Relaxed structures: BiNiO3

In BiNiO3, every Bi atom was replaced by In or Sb. Each began in the structure of BiNiO3, and the atoms and the lattice relaxed within its symmetry.

BiNiO3 (P4mm), unstable to distortion according to a learned potential, relaxed in PBE (VASP):
{"group": "P4mm", "cell": {"a": 3.774, "c": 4.14}, "sites": [["Bi", "1a", 0, 0, 0.0472], ["Ni", "1b", 0.5, 0.5, 0.6256], ["O", "1b", 0.5, 0.5, 0.1561], ["O", "2c", 0, 0.5, 0.6998]]}

SbNiO3 (P4mm), unstable to distortion according to a learned potential, relaxed in PBE (VASP):
{"group": "P4mm", "cell": {"a": 3.719, "c": 4.168}, "sites": [["Ni", "1b", 0.5, 0.5, 0.6234], ["O", "1b", 0.5, 0.5, 0.1584], ["O", "2c", 0, 0.5, 0.7114], ["Sb", "1a", 0, 0, 0.024]]}

InNiO3 (P4mm), held on the lattice of BiNiO3, relaxed in PBE (VASP):
{"group": "P4mm", "cell": {"a": 3.774, "c": 4.141}, "sites": [["In", "1a", 0, 0, 0.0041], ["Ni", "1b", 0.5, 0.5, 0.6302], ["O", "1b", 0.5, 0.5, 0.1698], ["O", "2c", 0, 0.5, 0.7122]]}
